Crystal record: Ca2CoZnO6 (C2/m)

Ca2CoZnO6 was derived from Ca2IrZnO6 (C2/m) by replacing Ir by Co.

The geometry is from r2SCAN (VASP, 520 eV cutoff) under symmetry constraints. Values from PBEsol (VASP) and the machine-learned potential PET-OMat-S follow a separate relaxation.

Computing times, on virtual CPUs of a shared AMD EPYC server
Method | k-points | One run
r2SCAN (VASP) | 7×7×7 | 6.7 min on 16 CPUs
PBEsol (VASP) | 7×7×7 | 3.3 min on 6 CPUs
HSE06 (VASP) | 4×4×4 | 1.7 h on 16 CPUs
PET-OMat-S | n/a | under 1 s on 1 CPU
One run is the wall time to compute the 10-atom cell from scratch, at fixed geometry with those k-points, plus any analysis of its bands, orbitals and charges, which differs between methods.

r2SCAN tends to overstate a metal's moments. r2SCAN often misses the gap of magnetic compounds like this one. The density of states is a broadened average over interpolated bands, and can be 20% or more from the value at the Fermi level itself. Bulk Ca2CoZnO6 was computed with parallel spins. At its relaxed geometry under PBEsol, one antiparallel start ends within 15 meV per magnetic atom, so the true order is left open.

The crystal is monoclinic, C2/m (No. 12), with a = 9.210 Å, b = 5.276 Å, c = 5.440 Å, β = 125.2°. Its sites are O 4i (0.265, 0, 0.185), 8j (0.045, 0.257, 0.308); Ca 4i (0.248, 0, 0.740); Zn 2a (0, 0, 0); Co 2d (0, 1/2, 1/2).

Formation energy (eV/atom): r2SCAN gives −1.892, PBEsol gives −1.771
Spin moment per atom (μB): r2SCAN gives 0.30, PBEsol gives 0.30
Volume per atom (Å³): r2SCAN gives 10.79, PBEsol gives 10.67, PET-OMat-S gives 11.18
Bulk modulus (GPa): PET-OMat-S gives 131
Density of states at E_F (states/eV per atom): r2SCAN gives 0.46, PBEsol gives 0.60

It has no band gap in r2SCAN, and the states at the Fermi level are mainly O p and Co d. PBEsol+DMFT in the program w2dynamics has no result, as it moved more charge than its fixed density allows.

At 0 K, PET-OMat-S finds it unstable, with imaginary vibration in a supercell of 80 atoms (down to 102i cm⁻¹).